Relaxed structures: ZrPtS4

A uniaxial stress strained a sheet of ZrPtS4 in its plane, at right angles to a shortest lattice vector. Positive strain is tensile. The atoms and the rest of the lattice relaxed, so that the only stress is the imposed one.

A sheet of ZrPtS4, -2% uniaxial strain in its plane, at right angles to a shortest lattice vector, relaxed in PBEsol (VASP):
6
Lattice="5.6996 0 0 0 3.5956 0 0 0 15.8442" pbc="T T F"
S 4.735 1.798 6.404
S 2.109 0 6.504
Zr 0 0 7.922
Pt 2.85 1.798 7.922
S 3.59 0 9.34
S 0.964 1.798 9.44

A sheet of ZrPtS4, -1% uniaxial strain in its plane, at right angles to a shortest lattice vector, relaxed in PBEsol (VASP):
6
Lattice="5.7577 0 0 0 3.5907 0 0 0 15.8442" pbc="T T F"
S 4.772 1.795 6.413
S 2.122 0 6.512
Zr 0 0 7.922
Pt 2.879 1.795 7.922
S 3.636 0 9.333
S 0.986 1.795 9.431

A sheet of ZrPtS4, +1% uniaxial strain in its plane, at right angles to a shortest lattice vector, relaxed in PBEsol (VASP):
6
Lattice="5.8741 0 0 0 3.5821 0 0 0 15.8442" pbc="T T F"
S 4.846 1.791 6.432
S 2.147 0 6.527
Zr 0 0 7.922
Pt 2.937 1.791 7.922
S 3.727 0 9.318
S 1.028 1.791 9.413

A sheet of ZrPtS4, +2% uniaxial strain in its plane, at right angles to a shortest lattice vector, relaxed in PBEsol (VASP):
6
Lattice="5.9322 0 0 0 3.5784 0 0 0 15.8442" pbc="T T F"
S 4.884 1.789 6.442
S 2.16 0 6.535
Zr 0 0 7.922
Pt 2.966 1.789 7.922
S 3.772 0 9.31
S 1.048 1.789 9.403

A sheet of ZrPtS4, +2% uniaxial strain in its plane, at right angles to a shortest lattice vector, other dimensions held, relaxed in PBEsol (VASP):
6
Lattice="5.9322 0 0 0 3.586 0 0 0 15.8442" pbc="T T F"
S 4.885 1.793 6.443
S 2.162 0 6.537
Zr 0 0 7.922
Pt 2.966 1.793 7.922
S 3.77 0 9.307
S 1.047 1.793 9.401
